Computed properties of ZrPbPBr (Pmn21)

The starting structure is that of ZrTe (Pnma), with half of the Zr replaced by Pb and Te replaced by equal parts of P and Br in one ordered arrangement.

We optimised the atoms and lattice with plane-wave PBE+D3(BJ) in GPAW, keeping the symmetry.

Computing times, on virtual CPUs of a shared server
Method | k-points | One run
PBE+D3(BJ) (GPAW) | 11×4×6 | 2.5 min on 4 CPUs
One run is the wall time to compute the 8-atom cell from scratch, at fixed geometry with those k-points, plus any analysis of its bands, orbitals and charges, which differs between methods.

The density of states is a broadened average over interpolated bands, and can be 20% or more from the value at the Fermi level itself. The formation energy's elemental references include the Br2 molecule and orthorhombic P. The k-mesh alone can make changes of about 3% in the density of states, so its trend here is hardly resolved.

Formation energy (eV/atom): PBE+D3(BJ) gives −0.788
Volume per atom (Å³): PBE+D3(BJ) gives 24.59
Density of states at E_F (states/eV per atom): PBE+D3(BJ) gives 0.42

It has no band gap in PBE+D3(BJ), and the states at the Fermi level are mainly Zr d. Local-orbital optB88-vdW in the program CP2K disagrees on the volume per atom, giving 26.57 Å³.

At 0 K, local-orbital optB88-vdW in the program CP2K finds no imaginary vibration at the zone centre.

The crystal is orthorhombic, Pmn21 (No. 31), with a = 3.558 Å, b = 9.043 Å, c = 6.114 Å. Its sites are P 2a (0, 0.538, 0.114); Br 2a (0, 0.913, 0.278); Zr 2a (0, 0.317, 0.841); Pb 2a (0, 0.717, 0.767).